Relaxed structures: CoPd

In CoPd, every Co atom was replaced by Mn, Fe or Rh. Each began in the structure of CoPd, and the atoms and the lattice relaxed within its symmetry.

RhPd (P4/mmm), held on the lattice of CoPd, relaxed in PBEsol (GPAW):
{"group": "P4/mmm", "cell": {"a": 2.631, "c": 3.683}, "sites": [["Pd", "1a", 0, 0, 0], ["Rh", "1d", 0.5, 0.5, 0.5]]}
